Computed properties of Ge2TeSe6 (C2/m)

This crystal was built from Sn2TeSe6 (C2/m) by replacing Sn by Ge.

How was it computed?
r2SCAN+rVV10: meta-GGA DFT (VASP), gave the structure
rev-vdW-DF2: plane-wave DFT (VASP), relaxed for itself

Computing times, on virtual CPUs of a shared AMD EPYC server
Method | k-points | One run
r2SCAN+rVV10 (VASP) | 8×4×8 | 3.2 min on 12 CPUs
rev-vdW-DF2 (VASP) | 8×4×8 | 2.1 min on 6 CPUs
HSE06 (VASP) | 5×2×5 | 19 min on 16 CPUs
One run is the wall time to compute the 9-atom cell from scratch, at fixed geometry with those k-points, plus any analysis of its bands, orbitals and charges, which differs between methods.

The density of states is a broadened average over interpolated bands, and can be 20% or more from the value at the Fermi level itself.

What does the calculation predict?
Property | Method and value
Formation energy (eV/atom) | r2SCAN+rVV10 gives −0.103, rev-vdW-DF2 gives −0.081
Volume per atom (Å³) | r2SCAN+rVV10 gives 24.63, rev-vdW-DF2 gives 24.41
Density of states at E_F (states/eV per atom) | r2SCAN+rVV10 gives 0.14, rev-vdW-DF2 gives 0.23

It has no band gap in r2SCAN+rVV10, and the states at the Fermi level are mainly Se p.

Where are the atoms?
The crystal is monoclinic (C2/m). Its primitive cell in POSCAR format:
Ge2TeSe6
1.0
0 3.7043 0
-2.0947 0 7.3311
8.1022 -1.8522 0.2156
Se Ge Te
6 2 1
Direct
0.1769 0.1086 0.3539
0.8231 0.8914 0.6461
0.1684 0.5768 0.3368
0.8316 0.4232 0.6632
0.4955 0.7274 0.991
0.5045 0.2726 0.009
0.3303 0.6581 0.6607
0.6697 0.3419 0.3393
0 0 0